Relaxed structures: MgZn2Se3

Films of MgZn2Se3 with (100) faces were cut to different thicknesses. Each has the bulk's composition, and bare surfaces. Indices refer to the conventional cell of the ordered crystal (I-4m2). On the cubic axes of the simpler crystal in which Mg and Zn aren't told apart, (100) is of the type {110}. The in-plane lattice was held at the bulk's, and all atoms relaxed.

MgZn2Se3 (I-4m2), relaxed in HSE06:
{"group": "I-4m2", "cell": {"a": 4.085, "c": 17.411}, "sites": [["Mg", "2a", 0, 0, 0], ["Se", "2d", 0, 0.5, 0.75], ["Se", "4f", 0, 0.5, 0.0886], ["Zn", "4e", 0, 0, 0.3306]]}

MgZn2Se3 (I-4m2), relaxed in r2SCAN+D3(BJ):
{"group": "I-4m2", "cell": {"a": 4.043, "c": 17.249}, "sites": [["Mg", "2a", 0, 0, 0], ["Se", "2d", 0, 0.5, 0.75], ["Se", "4f", 0, 0.5, 0.0892], ["Zn", "4e", 0, 0, 0.3303]]}

The (100) surface of MgZn2Se3 (I-4m2), 4.0 Å film, relaxed in HSE06:
12
Lattice="4.0848 0 0 0 17.4108 0 0 0 15.0224" pbc="T T F"
Se 0 7.349 6.132
Se 0 13.371 6.379
Se 0 1.717 6.458
Mg 2.042 8.423 7.061
Zn 2.042 2.73 7.25
Zn 2.042 14.288 7.308
Zn 0 5.583 7.714
Zn 0 11.436 7.772
Mg 0 17.129 7.961
Se 2.042 4.666 8.644
Se 2.042 10.423 8.565
Se 2.042 16.055 8.891

The (100) surface of MgZn2Se3 (I-4m2), 4.0 Å film, relaxed in PBEsol:
12
Lattice="4.0447 0 0 0 17.2896 0 0 0 15.0224" pbc="T T F"
Se 0 7.289 6.181
Se 0 1.751 6.392
Se 0 13.251 6.353
Zn 2.022 2.725 7.233
Mg 2.022 8.362 7.163
Zn 2.022 14.169 7.286
Zn 0 5.524 7.737
Zn 0 11.37 7.79
Mg 0 17.006 7.86
Se 2.022 10.396 8.631
Se 2.022 4.607 8.669
Se 2.022 15.934 8.841

The (100) surface of MgZn2Se3 (I-4m2), 4.0 Å film, relaxed in r2SCAN:
12
Lattice="4.0657 0 0 0 17.3399 0 0 0 15.0224" pbc="T T F"
Se 0 7.308 6.151
Se 0 1.732 6.449
Se 0 13.312 6.37
Mg 2.033 8.384 7.091
Zn 2.033 2.729 7.249
Zn 2.033 14.219 7.301
Zn 0 5.549 7.721
Zn 0 11.399 7.774
Mg 0 17.054 7.931
Se 2.033 10.402 8.573
Se 2.033 4.642 8.652
Se 2.033 15.978 8.871

The (100) surface of MgZn2Se3 (I-4m2), 4.0 Å film, relaxed in r2SCAN+D3(BJ):
12
Lattice="4.043 0 0 0 17.2499 0 0 0 15.0224" pbc="T T F"
Se 0 7.262 6.133
Se 0 1.721 6.438
Se 0 13.244 6.354
Mg 2.021 8.341 7.088
Zn 2.021 2.72 7.251
Zn 2.021 14.15 7.301
Zn 0 5.525 7.722
Zn 0 11.345 7.772
Mg 0 16.966 7.934
Se 2.021 10.346 8.584
Se 2.021 4.619 8.669
Se 2.021 15.887 8.89

The (100) surface of MgZn2Se3 (I-4m2), 6.1 Å film, relaxed in HSE06:
18
Lattice="4.0848 0 0 0 17.4108 0 0 0 17.0449" pbc="T T F"
Se 0 1.592 6.336
Se 0 7.184 6.346
Se 0 13.069 6.372
Mg 2.042 8.51 6.785
Zn 2.042 2.738 6.896
Zn 2.042 14.222 6.904
Mg 0 0.215 8.522
Se 2.042 4.544 8.522
Zn 0 6.008 8.522
Se 2.042 10.378 8.522
Zn 0 11.829 8.522
Se 2.042 16.035 8.522
Zn 2.042 2.738 10.149
Zn 2.042 14.222 10.141
Mg 2.042 8.51 10.26
Se 0 1.592 10.709
Se 0 7.184 10.699
Se 0 13.069 10.673

The (100) surface of MgZn2Se3 (I-4m2), 6.1 Å film, relaxed in PBEsol:
18
Lattice="4.0447 0 0 0 17.2896 0 0 0 17.0449" pbc="T T F"
Se 0 1.602 6.332
Se 0 7.096 6.342
Se 0 12.964 6.381
Mg 2.022 8.446 6.806
Zn 2.022 2.719 6.949
Zn 2.022 14.097 6.955
Mg 0 0.241 8.522
Se 2.022 4.539 8.522
Zn 0 5.989 8.522
Se 2.022 10.333 8.522
Zn 0 11.768 8.522
Se 2.022 15.92 8.522
Zn 2.022 2.719 10.096
Zn 2.022 14.097 10.09
Mg 2.022 8.446 10.239
Se 0 1.602 10.712
Se 0 7.096 10.703
Se 0 12.964 10.664

The (100) surface of MgZn2Se3 (I-4m2), 6.1 Å film, relaxed in r2SCAN:
18
Lattice="4.0657 0 0 0 17.3399 0 0 0 17.0449" pbc="T T F"
Se 0 1.601 6.342
Se 0 7.144 6.347
Se 0 13.011 6.379
Mg 2.033 8.477 6.781
Zn 2.033 2.728 6.924
Zn 2.033 14.145 6.932
Mg 0 0.219 8.522
Se 2.033 4.539 8.522
Zn 0 5.995 8.522
Se 2.033 10.342 8.522
Zn 0 11.784 8.522
Se 2.033 15.963 8.522
Zn 2.033 2.728 10.121
Zn 2.033 14.145 10.113
Mg 2.033 8.477 10.264
Se 0 1.601 10.703
Se 0 7.144 10.698
Se 0 13.011 10.665

The (100) surface of MgZn2Se3 (I-4m2), 6.1 Å film, relaxed in r2SCAN+D3(BJ):
18
Lattice="4.043 0 0 0 17.2499 0 0 0 17.0449" pbc="T T F"
Se 0 1.586 6.335
Se 0 7.097 6.341
Se 0 12.936 6.373
Mg 2.021 8.438 6.778
Zn 2.021 2.717 6.921
Zn 2.021 14.076 6.93
Mg 0 0.226 8.522
Se 2.021 4.516 8.522
Zn 0 5.971 8.522
Se 2.021 10.288 8.522
Zn 0 11.729 8.522
Se 2.021 15.883 8.522
Zn 2.021 2.717 10.123
Zn 2.021 14.076 10.115
Mg 2.021 8.438 10.267
Se 0 1.586 10.71
Se 0 7.097 10.704
Se 0 12.936 10.672

The (100) surface of MgZn2Se3 (I-4m2), 8.1 Å film, relaxed in HSE06:
24
Lattice="4.0848 0 0 0 17.4108 0 0 0 19.0673" pbc="T T F"
Se 0 1.607 6.246
Se 0 7.16 6.274
Se 0 13.099 6.377
Zn 2.042 2.689 6.925
Mg 2.042 8.409 6.934
Zn 2.042 14.191 7.044
Mg 0 0.144 8.334
Zn 0 5.88 8.33
Zn 0 11.761 8.421
Se 2.042 4.468 8.56
Se 2.042 10.337 8.575
Se 2.042 16.014 8.621
Se 0 7.309 10.446
Se 0 1.631 10.493
Se 0 13.174 10.508
Zn 2.042 3.056 10.647
Mg 2.042 8.85 10.734
Zn 2.042 14.586 10.737
Zn 0 5.485 12.023
Zn 0 11.394 12.142
Mg 0 17.114 12.134
Se 2.042 4.393 12.691
Se 2.042 10.312 12.821
Se 2.042 15.866 12.794

The (100) surface of MgZn2Se3 (I-4m2), 8.1 Å film, relaxed in PBEsol:
24
Lattice="4.0447 0 0 0 17.2896 0 0 0 19.0673" pbc="T T F"
Se 0 1.622 6.238
Se 0 7.064 6.271
Se 0 13.017 6.403
Zn 2.022 2.669 6.971
Mg 2.022 8.309 7.008
Zn 2.022 14.08 7.115
Mg 0 0.168 8.329
Zn 0 5.832 8.328
Zn 0 11.696 8.43
Se 2.022 4.442 8.576
Se 2.022 10.292 8.586
Se 2.022 15.903 8.661
Se 0 7.258 10.406
Se 0 1.647 10.481
Se 0 13.087 10.491
Zn 2.022 3.051 10.637
Mg 2.022 8.812 10.739
Zn 2.022 14.477 10.739
Zn 0 5.435 11.952
Zn 0 11.314 12.096
Mg 0 16.953 12.06
Se 2.022 4.373 12.664
Se 2.022 10.267 12.829
Se 2.022 15.708 12.796

The (100) surface of MgZn2Se3 (I-4m2), 8.1 Å film, relaxed in r2SCAN:
24
Lattice="4.0657 0 0 0 17.3399 0 0 0 19.0673" pbc="T T F"
Se 0 1.619 6.254
Se 0 7.11 6.28
Se 0 13.045 6.39
Zn 2.033 2.68 6.95
Mg 2.033 8.368 6.939
Zn 2.033 14.118 7.073
Mg 0 0.15 8.336
Zn 0 5.857 8.338
Zn 0 11.72 8.428
Se 2.033 4.454 8.568
Se 2.033 10.302 8.572
Se 2.033 15.945 8.626
Se 0 7.275 10.442
Se 0 1.632 10.495
Se 0 13.124 10.499
Zn 2.033 3.05 10.639
Mg 2.033 8.82 10.731
Zn 2.033 14.527 10.729
Zn 0 5.448 11.994
Zn 0 11.35 12.117
Mg 0 17.038 12.129
Se 2.033 4.375 12.678
Se 2.033 10.289 12.813
Se 2.033 15.78 12.788

The (100) surface of MgZn2Se3 (I-4m2), 8.1 Å film, relaxed in r2SCAN+D3(BJ):
24
Lattice="4.043 0 0 0 17.2499 0 0 0 19.0673" pbc="T T F"
Se 0 1.609 6.248
Se 0 7.064 6.274
Se 0 12.971 6.386
Mg 2.021 8.324 6.945
Zn 2.021 2.671 6.954
Zn 2.021 14.045 7.08
Mg 0 0.155 8.332
Zn 0 5.832 8.339
Zn 0 11.661 8.428
Se 2.021 4.432 8.576
Se 2.021 10.246 8.581
Se 2.021 15.864 8.632
Se 0 7.239 10.435
Se 0 1.621 10.487
Se 0 13.057 10.492
Zn 2.021 3.036 10.639
Mg 2.021 8.78 10.735
Zn 2.021 14.457 10.728
Zn 0 5.42 11.987
Zn 0 11.296 12.114
Mg 0 16.949 12.123
Se 2.021 4.346 12.681
Se 2.021 10.234 12.819
Se 2.021 15.689 12.793

The (100) surface of MgZn2Se3 (I-4m2), 10.1 Å film, relaxed in HSE06:
30
Lattice="4.0848 0 0 0 17.4108 0 0 0 21.0898" pbc="T T F"
Se 0 1.574 6.281
Se 0 7.1 6.313
Se 0 13.051 6.352
Zn 2.042 2.671 6.923
Mg 2.042 8.387 6.853
Zn 2.042 14.161 6.96
Mg 0 0.133 8.394
Zn 0 5.884 8.431
Zn 0 11.758 8.437
Se 2.042 4.464 8.54
Se 2.042 10.335 8.469
Se 2.042 15.99 8.526
Se 0 1.593 10.545
Zn 2.042 3.028 10.545
Se 0 7.26 10.545
Mg 2.042 8.822 10.545
Se 0 13.122 10.545
Zn 2.042 14.556 10.545
Se 2.042 4.464 12.55
Se 2.042 10.335 12.621
Se 2.042 15.99 12.564
Mg 0 0.133 12.696
Zn 0 5.884 12.659
Zn 0 11.758 12.653
Zn 2.042 14.161 14.13
Zn 2.042 2.671 14.167
Mg 2.042 8.387 14.237
Se 0 13.051 14.738
Se 0 1.574 14.809
Se 0 7.1 14.777

The (100) surface of MgZn2Se3 (I-4m2), 10.1 Å film, relaxed in PBEsol:
30
Lattice="4.0447 0 0 0 17.2896 0 0 0 21.0898" pbc="T T F"
Se 0 1.588 6.292
Se 0 7 6.331
Se 0 12.953 6.38
Mg 2.022 8.3 6.917
Zn 2.022 2.652 6.986
Zn 2.022 14.04 7.027
Mg 0 0.149 8.402
Zn 0 5.843 8.453
Se 2.022 10.292 8.48
Zn 0 11.697 8.459
Se 2.022 4.443 8.57
Se 2.022 15.87 8.552
Se 0 1.603 10.545
Zn 2.022 3.014 10.545
Se 0 7.198 10.545
Mg 2.022 8.779 10.545
Se 0 13.034 10.545
Zn 2.022 14.45 10.545
Se 2.022 4.443 12.52
Se 2.022 15.87 12.538
Zn 0 5.843 12.636
Se 2.022 10.292 12.61
Zn 0 11.697 12.63
Mg 0 0.149 12.688
Zn 2.022 2.652 14.104
Zn 2.022 14.04 14.063
Mg 2.022 8.3 14.173
Se 0 12.953 14.71
Se 0 1.588 14.798
Se 0 7 14.759

The (100) surface of MgZn2Se3 (I-4m2), 10.1 Å film, relaxed in r2SCAN:
30
Lattice="4.0657 0 0 0 17.3399 0 0 0 21.0898" pbc="T T F"
Se 0 1.585 6.293
Se 0 7.051 6.326
Se 0 12.998 6.37
Mg 2.033 8.347 6.862
Zn 2.033 2.663 6.953
Zn 2.033 14.088 6.996
Mg 0 0.137 8.399
Zn 0 5.86 8.443
Zn 0 11.717 8.448
Se 2.033 10.301 8.472
Se 2.033 15.919 8.538
Se 2.033 4.45 8.554
Se 0 1.594 10.545
Zn 2.033 3.019 10.545
Se 0 7.227 10.545
Mg 2.033 8.791 10.545
Se 0 13.068 10.545
Zn 2.033 14.492 10.545
Se 2.033 4.45 12.535
Zn 0 5.86 12.647
Se 2.033 10.301 12.618
Zn 0 11.717 12.642
Se 2.033 15.919 12.552
Mg 0 0.137 12.691
Zn 2.033 2.663 14.137
Zn 2.033 14.088 14.093
Mg 2.033 8.347 14.227
Se 0 12.998 14.72
Se 0 1.585 14.797
Se 0 7.051 14.764

The (100) surface of MgZn2Se3 (I-4m2), 10.1 Å film, relaxed in r2SCAN+D3(BJ):
30
Lattice="4.043 0 0 0 17.2499 0 0 0 21.0898" pbc="T T F"
Se 0 1.572 6.293
Se 0 7.003 6.327
Se 0 12.924 6.372
Mg 2.021 8.305 6.869
Zn 2.021 2.652 6.961
Zn 2.021 14.017 7.005
Mg 0 0.142 8.402
Zn 0 5.834 8.451
Se 2.021 10.247 8.48
Zn 0 11.66 8.455
Se 2.021 15.838 8.546
Se 2.021 4.428 8.564
Se 0 1.582 10.545
Zn 2.021 3.002 10.545
Se 0 7.19 10.545
Mg 2.021 8.749 10.545
Se 0 13 10.545
Zn 2.021 14.42 10.545
Se 2.021 4.428 12.525
Se 2.021 15.838 12.544
Zn 0 5.834 12.639
Se 2.021 10.247 12.61
Zn 0 11.66 12.634
Mg 0 0.142 12.688
Zn 2.021 2.652 14.129
Zn 2.021 14.017 14.085
Mg 2.021 8.305 14.22
Se 0 12.924 14.718
Se 0 1.572 14.797
Se 0 7.003 14.763
